Relaxed structures: V3Mn3Sn2

Hydrostatic pressure was applied to V3Mn3Sn2. The atoms and the lattice relaxed at each pressure.

V3Mn3Sn2 (Pm), at 2.5 GPa, spin-polarized, relaxed in PBEsol:
{"group": "Pm", "cell": {"a": 5.278, "b": 4.241, "c": 5.372, "beta": 113.63}, "sites": [["Mn", "1a", 0.8541, 0, 0.6872], ["Mn", "1b", 0.1472, 0.5, 0.3045], ["Mn", "1b", 0.6576, 0.5, 0.8661], ["Sn", "1a", 0.3326, 0, 0.6404], ["Sn", "1b", 0.6738, 0.5, 0.3645], ["V", "1a", 0.3424, 0, 0.1402], ["V", "1a", 0.8706, 0, 0.1227], ["V", "1b", 0.1215, 0.5, 0.8742]]}

V3Mn3Sn2 (Pm), at 5 GPa, spin-polarized, relaxed in PBEsol:
{"group": "Pm", "cell": {"a": 5.242, "b": 4.222, "c": 5.337, "beta": 113.37}, "sites": [["Mn", "1a", 0.8557, 0, 0.6857], ["Mn", "1b", 0.1463, 0.5, 0.3066], ["Mn", "1b", 0.6562, 0.5, 0.8668], ["Sn", "1a", 0.3344, 0, 0.6395], ["Sn", "1b", 0.6722, 0.5, 0.3656], ["V", "1a", 0.3431, 0, 0.1392], ["V", "1a", 0.8699, 0, 0.123], ["V", "1b", 0.1222, 0.5, 0.8736]]}

V3Mn3Sn2 (Pm), at 7.5 GPa, spin-polarized, relaxed in PBEsol:
{"group": "Pm", "cell": {"a": 5.209, "b": 4.204, "c": 5.303, "beta": 113.11}, "sites": [["Mn", "1a", 0.8572, 0, 0.684], ["Mn", "1b", 0.1453, 0.5, 0.3089], ["Mn", "1b", 0.6549, 0.5, 0.8674], ["Sn", "1a", 0.3363, 0, 0.6387], ["Sn", "1b", 0.6705, 0.5, 0.3664], ["V", "1a", 0.3437, 0, 0.1381], ["V", "1a", 0.8692, 0, 0.1233], ["V", "1b", 0.1229, 0.5, 0.8731]]}
